Y3CrO6 (Cmc21)

The starting structure is that of Y3GaO6 (Cmc21), with Ga replaced by Cr.

VASP relaxed the atoms and the lattice in PBE+U, with PBE PAW potentials (O, Cr_pv, Y_sv), a 520 eV cutoff, Gaussian smearing of 0.05 eV, U = 3.7 eV on Cr d and 3×3×4 k-points along the computed cell's own vectors. r2SCAN was run once at that geometry, with no U, from the same starting spins. Its potential for Cr has the 3p shell in the core. The spins are collinear and spin–orbit coupling is left out, so no moment has an orbital part. An atom's moment is the part within a sphere round it, so the atoms' moments needn't add up to the cell's. In a test, such moments on V to Ni lay typically 0.2 to 0.4 μB from measured ordered moments. In a test, a search of spin orders like the one below ended with antiparallel spins for three in four known antiferromagnets, and with parallel ones for seven in eight ferromagnets.

Computing times, on virtual CPUs of a shared server
Method | k-points | Work | Runs | Total CPU time
PBE+U (VASP) | 3×3×4 | 1 cell of 20 atoms, relaxed | 3 | 36 min
r2SCAN (VASP) | 3×3×4 | 1 cell of 20 atoms, fixed geometry | 1 | 31 min
A total includes any relaxation, mostly from another method's geometry, and further runs for band edges, spin states, other properties or references, whose cells and meshes can differ.

The PBE+U formation energy is against the pure elements, each relaxed by the same method but with no U on Cr. It includes the fitted corrections of Wang et al. (2021) that the Materials Project uses: −0.687 eV for each O and −1.999 eV for each Cr. In a test on known compounds, such values lay typically 0.05 eV per atom from measured enthalpies, and over 0.18 in one case of ten. It doesn't show whether the crystal is stable against other compounds.

Net spin moment of the 20-atom cell: PBE+U gives 6.00 μB, r2SCAN gives 6.01 μB
Formation energy: PBE+U gives −3.515 eV/atom
Volume: PBE+U gives 13.34 Å³ per atom

In PBE+U the state given has parallel spins, and a gap at the computed k-points. Its spins started with sizes of 4 μB on Cr. The crystal was first relaxed from a start with parallel spins, and one other pattern of signs was then tried at that geometry. The first state is the one given. The other had antiparallel spins that cancel, and lay 9 meV per atom of Cr above it. So small a difference leaves the true order open. The relaxation kept the symmetry of the atoms and their starting spins. Any distortions of under 0.02 Å were then averaged out.

The crystal is orthorhombic (Cmc21). Its 20-atom cell in fractional coordinates:
a, b, c = 7.046, 7.046, 5.48 Å; α, β, γ = 90°, 90°, 101.3°
O 0.3529 0.328 0.8123
O 0.2224 0.7776 0.3482
O 0.0969 0.6062 0.8512
O 0.6471 0.672 0.3123
O 0.9031 0.3938 0.3512
O 0.328 0.3529 0.3123
O 0.3938 0.9031 0.8512
O 0.0144 0.9856 0.7314
O 0.6062 0.0969 0.3512
O 0.9856 0.0144 0.2314
O 0.672 0.6471 0.8123
O 0.7776 0.2224 0.8482
Cr 0.8537 0.1463 0.524
Cr 0.1463 0.8537 0.024
Y 0.3209 0.0876 0.5367
Y 0.9124 0.6791 0.5367
Y 0.6037 0.3963 0.0868
Y 0.3963 0.6037 0.5868
Y 0.6791 0.9124 0.0367
Y 0.0876 0.3209 0.0367

Spin moments in μB, in the same order of atoms:
PBE+U: 0.00 −0.01 −0.01 0.00 −0.01 0.00 −0.01 −0.03 −0.01 −0.03 0.00 −0.01 2.92 2.92 0.01 0.01 0.01 0.01 0.01 0.01
r2SCAN: 0.00 0.01 0.01 0.00 0.01 0.00 0.01 −0.01 0.01 −0.01 0.00 0.01 2.83 2.83 0.01 0.01 0.01 0.01 0.01 0.01